Crystal record: Fe2IrAl3 (P4/mmm)

The starting structure is a calculated one from the Alexandria database (agm005786670).

r2SCAN: meta-GGA DFT (VASP), gave the structure
PBEsol: plane-wave DFT (VASP), relaxed for itself

Computing times, on virtual CPUs of a shared AMD EPYC server
Method | k-points | One run
r2SCAN (VASP) | 13×13×5 | not given
PBEsol (VASP) | 13×13×5 | not given
LAK (VASP) | 13×13×5 | not given
HLE17 (VASP) | 13×13×5 | not given
PBEsol+DMFT (w2dynamics) | 18×18×6 | 6.8 min on 8 CPUs
One run is the wall time to compute the 6-atom cell from scratch, at fixed geometry with those k-points, plus any analysis of its bands, orbitals and charges, which differs between methods. DMFT's k-points and times are for primitive cells, which can have fewer atoms, and one run covers its bands and all the iterations of its loop.

r2SCAN tends to overstate a metal's moments. The density of states is a broadened average over interpolated bands, and can be 20% or more from the value at the Fermi level itself. Bulk Fe2IrAl3 was computed with parallel spins. At its relaxed geometry under PBEsol, the lower of two antiparallel starts ends within 15 meV per magnetic atom, so the true order is left open. That test may not hold for r2SCAN, which finds much larger moments.

Formation energy (eV/atom): r2SCAN gives −0.466, PBEsol gives −0.575
Spin moment per atom (μB): r2SCAN gives 0.22, PBEsol gives 0.19
Volume per atom (Å³): r2SCAN gives 12.18, PBEsol gives 12.13
Density of states at E_F (states/eV per atom): r2SCAN gives 0.60, PBEsol gives 0.69

It has no band gap in r2SCAN, and the states at the Fermi level are mainly Fe d. LAK in the program VASP disagrees on the spin moment per atom, giving 0.66 μB. HLE17 in the program VASP disagrees on the spin moment per atom, giving 0.56 μB. r2SCAN in the program GPAW has no result, as it didn't converge within the allowed steps. LDA in the program GPAW has no result, as it didn't converge within the allowed steps. Dynamical mean-field theory (PBEsol+DMFT in w2dynamics; U = 6.6 eV and J = 0.82 eV on Fe d) describes the paramagnet at 600 K. Such results depend on U and J. The paramagnet is a Fermi liquid. It has a mass enhancement of 1.7 and no large unscreened d moment.

At 0 K, the machine-learned potential PET-OMat-S finds it unstable, with imaginary vibration in a supercell of 24 atoms (down to 117i cm⁻¹).

{"space_group": "P4/mmm (No. 123)", "abc_angstrom": [2.916, 2.916, 8.595], "angles": [90, 90, 90], "sites": [["Al", "1d", 0.5, 0.5, 0.5], ["Al", "2h", 0.5, 0.5, 0.1806], ["Fe", "2g", 0, 0, 0.343], ["Ir", "1a", 0, 0, 0]]}